Relaxed structures: PtSSe

In a sheet of PtSSe, every Pt atom was replaced by Ge or Sn. Each began in the structure of PtSSe, and the atoms and the in-plane lattice relaxed within its symmetry.

A sheet of GeSSe, relaxed in PBE (GPAW):
6
Lattice="6.1156 0 0 0 3.538 0 0 0 15.5333" pbc="T T F"
Se 3.568 0.884 6.236
S 0.494 2.653 6.387
Ge 1.496 0.884 7.765
Ge 4.62 2.653 7.768
S 5.622 0.884 9.146
Se 2.547 2.653 9.298

A sheet of SnSSe, relaxed in PBE (GPAW):
6
Lattice="6.5353 0 0 0 3.782 0 0 0 15.7043" pbc="T T F"
Se 3.809 0.946 6.234
S 0.543 2.837 6.399
Sn 1.611 0.946 7.853
Sn 4.924 2.837 7.851
S 5.993 0.946 9.305
Se 2.726 2.837 9.47

A sheet of GeSSe, held on the lattice of PtSSe, relaxed in PBE (GPAW):
6
Lattice="6.3385 0 0 0 3.657 0 0 0 15.5534" pbc="T T F"
Se 3.699 0.914 6.278
S 0.515 2.743 6.429
Ge 1.544 0.914 7.789
Ge 4.795 2.743 7.764
S 5.823 0.914 9.124
Se 2.64 2.743 9.276
